Relaxed structures: V3S4Se2

In V3S4Se2, every S atom was replaced by O or Te. Each began in the structure of V3S4Se2, and the atoms and the lattice relaxed within its symmetry.

V3S4Se2 (P3m1), spin-polarized, unstable to distortion according to a learned potential, relaxed in r2SCAN+D3(BJ):
{"group": "P3m1", "cell": {"a": 3.219, "c": 18.942}, "sites": [["S", "1a", 0, 0, 0.5941], ["S", "1a", 0, 0, 0.7489], ["S", "1b", "1/3", "2/3", 0.2775], ["S", "1b", "1/3", "2/3", 0.4324], ["Se", "1b", "1/3", "2/3", 0.0846], ["Se", "1b", "1/3", "2/3", 0.9147], ["V", "1a", 0, 0, 0.355], ["V", "1a", 0, 0, 0.9995], ["V", "1b", "1/3", "2/3", 0.6715]]}

V3S4Se2 (P3m1), spin-polarized, unstable to distortion according to a learned potential, relaxed in HSE06+D3(BJ):
{"group": "P3m1", "cell": {"a": 3.159, "c": 18.352}, "sites": [["S", "1a", 0, 0, 0.5924], ["S", "1a", 0, 0, 0.7515], ["S", "1b", "1/3", "2/3", 0.2754], ["S", "1b", "1/3", "2/3", 0.4347], ["Se", "1b", "1/3", "2/3", 0.0865], ["Se", "1b", "1/3", "2/3", 0.9117], ["V", "1a", 0, 0, 0.355], ["V", "1a", 0, 0, 0.999], ["V", "1b", "1/3", "2/3", 0.6719]]}

V3O4Se2 (P3m1), spin-polarized, relaxed in r2SCAN+D3(BJ) (doubtful):
{"group": "P3m1", "cell": {"a": 2.853, "c": 16.44}, "sites": [["O", "1a", 0, 0, 0.5886], ["O", "1a", 0, 0, 0.7237], ["O", "1b", "1/3", "2/3", 0.3012], ["O", "1b", "1/3", "2/3", 0.4362], ["Se", "1b", "1/3", "2/3", 0.1106], ["Se", "1b", "1/3", "2/3", 0.8919], ["V", "1a", 0, 0, 0.0014], ["V", "1a", 0, 0, 0.3698], ["V", "1b", "1/3", "2/3", 0.6547]]}

V3O4Se2 (P3m1), spin-polarized, relaxed in HSE06+D3(BJ) (doubtful):
{"group": "P3m1", "cell": {"a": 2.83, "c": 16.038}, "sites": [["O", "1a", 0, 0, 0.5891], ["O", "1a", 0, 0, 0.726], ["O", "1b", "1/3", "2/3", 0.2993], ["O", "1b", "1/3", "2/3", 0.4361], ["Se", "1b", "1/3", "2/3", 0.1121], ["Se", "1b", "1/3", "2/3", 0.8898], ["V", "1a", 0, 0, 0.001], ["V", "1a", 0, 0, 0.3688], ["V", "1b", "1/3", "2/3", 0.656]]}

V3Te4Se2 (P3m1), spin-polarized, unstable to distortion according to a learned potential, relaxed in HSE06+D3(BJ):
{"group": "P3m1", "cell": {"a": 3.443, "c": 19.75}, "sites": [["Se", "1b", "1/3", "2/3", 0.0744], ["Se", "1b", "1/3", "2/3", 0.9202], ["Te", "1a", 0, 0, 0.5936], ["Te", "1a", 0, 0, 0.77], ["Te", "1b", "1/3", "2/3", 0.2585], ["Te", "1b", "1/3", "2/3", 0.4353], ["V", "1a", 0, 0, 0.3471], ["V", "1a", 0, 0, 0.9973], ["V", "1b", "1/3", "2/3", 0.6818]]}
